Relaxed structures: Cu

The outermost plane of Cu on both faces of a (110) film of Cu was replaced by Ni, Pd or Au. The film has 6 atoms in its cell. They relaxed, at the in-plane lattice that an earlier step gave it.

A (110) film of Cu, about 8 Å thick, relaxed in PBEsol (VASP):
6
Lattice="2.5292 0 0 0 3.5769 0 0 0 19.3043" pbc="T T F"
Cu 1.265 1.788 6.594
Cu 0 0 7.724
Cu 1.265 1.788 9.041
Cu 0 0 10.263
Cu 1.265 1.788 11.58
Cu 0 0 12.71

A (110) film of Cu, about 8 Å thick, with Ni for the outermost Cu, spin-polarized, relaxed in PBEsol (VASP):
6
Lattice="2.5292 0 0 0 3.5769 0 0 0 19.1557" pbc="T T F"
Ni 1.265 1.788 6.583
Cu 0 0 7.642
Cu 1.265 1.788 8.96
Cu 0 0 10.196
Cu 1.265 1.788 11.514
Ni 0 0 12.573

A (110) film of Cu, about 8 Å thick, with Pd for the outermost Cu, relaxed in PBEsol (VASP):
6
Lattice="2.5292 0 0 0 3.5769 0 0 0 19.1557" pbc="T T F"
Pd 1.265 1.788 6.358
Cu 0 0 7.698
Cu 1.265 1.788 8.937
Cu 0 0 10.219
Cu 1.265 1.788 11.457
Pd 0 0 12.798

A (110) film of Cu, about 8 Å thick, with Au for the outermost Cu, relaxed in PBEsol (VASP):
6
Lattice="2.5292 0 0 0 3.5769 0 0 0 19.1557" pbc="T T F"
Au 1.265 1.788 6.224
Cu 0 0 7.67
Cu 1.265 1.788 8.968
Cu 0 0 10.187
Cu 1.265 1.788 11.485
Au 0 0 12.932
